Relaxed structures: PtPdTe2S2

In PtPdTe2S2, every Pt atom was replaced by Ti, Zr or Hf. Each began in the structure of PtPdTe2S2, and the atoms and the lattice relaxed within its symmetry.

PtPdTe2S2 (P2/m), relaxed in PBEsol (GPAW):
{"group": "P2/m", "cell": {"a": 5.066, "b": 3.791, "c": 6.591, "beta": 95.1}, "sites": [["Pd", "1f", 0, 0.5, 0.5], ["Pt", "1a", 0, 0, 0], ["S", "2m", 0.1929, 0, 0.6854], ["Te", "2n", 0.319, 0.5, 0.1666]]}

TiPdTe2S2 (P2/m), unstable to distortion according to a learned potential, relaxed in PBEsol (GPAW):
{"group": "P2/m", "cell": {"a": 5.877, "b": 3.583, "c": 6.071, "beta": 93.0}, "sites": [["Pd", "1f", 0, 0.5, 0.5], ["S", "2m", 0.2077, 0, 0.672], ["Te", "2n", 0.3223, 0.5, 0.1736], ["Ti", "1a", 0, 0, 0]]}

ZrPdTe2S2 (P2/m), unstable to distortion according to a learned potential, relaxed in PBEsol (GPAW):
{"group": "P2/m", "cell": {"a": 5.981, "b": 3.652, "c": 6.073, "beta": 93.95}, "sites": [["Pd", "1e", 0.5, 0.5, 0], ["S", "2m", 0.3476, 0, 0.7855], ["Te", "2n", 0.1788, 0.5, 0.341], ["Zr", "1a", 0, 0, 0]]}

HfPdTe2S2 (P2/m), unstable to distortion according to a learned potential, relaxed in r2SCAN (VASP):
{"group": "P2/m", "cell": {"a": 6.08, "b": 3.747, "c": 6.371, "beta": 91.5}, "sites": [["Hf", "1a", 0, 0, 0], ["Pd", "1f", 0, 0.5, 0.5], ["S", "2m", 0.1924, 0, 0.6565], ["Te", "2n", 0.3251, 0.5, 0.1649]]}

HfPdTe2S2 (P2/m), unstable to distortion according to a learned potential, relaxed in PBEsol (GPAW):
{"group": "P2/m", "cell": {"a": 6.003, "b": 3.674, "c": 6.086, "beta": 93.3}, "sites": [["Hf", "1a", 0, 0, 0], ["Pd", "1f", 0, 0.5, 0.5], ["S", "2m", 0.2099, 0, 0.6552], ["Te", "2n", 0.334, 0.5, 0.1773]]}

ZrPdTe2S2 (P2/m), held on the lattice of PtPdTe2S2, relaxed in r2SCAN (VASP):
{"group": "P2/m", "cell": {"a": 5.313, "b": 3.781, "c": 6.743, "beta": 94.0}, "sites": [["Pd", "1f", 0, 0.5, 0.5], ["S", "2m", 0.1986, 0, 0.6621], ["Te", "2n", 0.3508, 0.5, 0.1774], ["Zr", "1a", 0, 0, 0]]}

ZrPdTe2S2 (P2/m), held on the lattice of PtPdTe2S2, relaxed in PBEsol (GPAW):
{"group": "P2/m", "cell": {"a": 5.066, "b": 3.789, "c": 6.603, "beta": 95.16}, "sites": [["Pd", "1f", 0, 0.5, 0.5], ["S", "2m", 0.2171, 0, 0.6611], ["Te", "2n", 0.3471, 0.5, 0.1949], ["Zr", "1a", 0, 0, 0]]}
